Triclinic As2OS2 from first principles

The starting structure is a calculated one from the Alexandria database (agm002176795).

Structure relaxed by HSE06+D3 in the program VASP. Also run on that structure: OFR2 (VASP). Relaxed separately: r2SCAN+D3(BJ) (our DFT code) and the machine-learned potential SevenNet-0+D3(BJ).

Computing times, on virtual CPUs of a shared AMD EPYC server
Method | k-points | One run
HSE06+D3 (VASP) | 4×3×2 | not given
r2SCAN+D3(BJ) (our DFT code) | 6×5×3 | 97 s on 1 CPU
OFR2 (VASP) | 6×5×3 | not given
r2SCAN+rVV10 (our DFT code) | 6×5×3 | 43 s on 1 CPU
r2SCAN-L (VASP) | 6×5×3 | not given
G0W0@PBEsol (VASP) | 4×4×2 | not given
SevenNet-0+D3(BJ) | n/a | under 1 s on 1 CPU
One run is the wall time to compute the 10-atom cell from scratch, at fixed geometry with those k-points, plus any analysis of its bands, orbitals and charges, which differs between methods. Semilocal runs correct the energies, forces and stresses of HSE06+D3 (VASP) for a coarse k-mesh, and a single run's time leaves them out.

The formation energy's elemental references include the S8 molecule. HSE06+D3 (VASP): In tests on layered crystals, this functional mostly had a layer's own lattice within 1%, but put the layers 2 to 3% too far apart. OFR2 is an orbital-free form of r2SCAN, made for metals, which takes the density's Laplacian in place of the kinetic energy density. OFR2 typically makes a semiconductor's gap 1.0 eV too narrow. The HSE06+D3 k-mesh is coarse, which can put its gap about 0.05 eV off.

The crystal is triclinic (P1). Its primitive cell in extended XYZ format, in Å:
10
Lattice="4.4646 -0.2256 0.0464 0.1182 5.5553 0.5223 0.437 2.9664 9.0592" pbc="T T T"
O 1.129 2.383 2.987
O 3.332 2.096 4.213
S 0.802 5.046 8.686
S 0.928 4.458 5.201
S 2.874 5.629 2.448
S 3.377 2.47 7.517
As 4.434 5.301 0.815
As 0.575 2.256 4.704
As 2.846 2.274 2.483
As 3.883 4.592 6.907

At 0 K, rVV10 in our DFT code finds no imaginary vibration at the zone centre.

Property | HSE06+D3 | r2SCAN+D3(BJ) | SevenNet-0+D3(BJ) | OFR2
Band gap (eV) | 1.98 | 1.27 | n/a | 1.24
Formation energy (eV/atom) | n/a | −0.533 | −0.497 | n/a
Volume per atom (Å³) | 21.79 | 20.68 | 19.75 | n/a
Bulk modulus (GPa) | n/a | n/a | 20 | n/a
Harmonic-mean electron mass (m_e) | 0.404 | 0.322 | n/a | 0.412
Harmonic-mean hole mass (m_e) | 0.63 | 0.52 | n/a | 0.72

In HSE06+D3 the gap is indirect.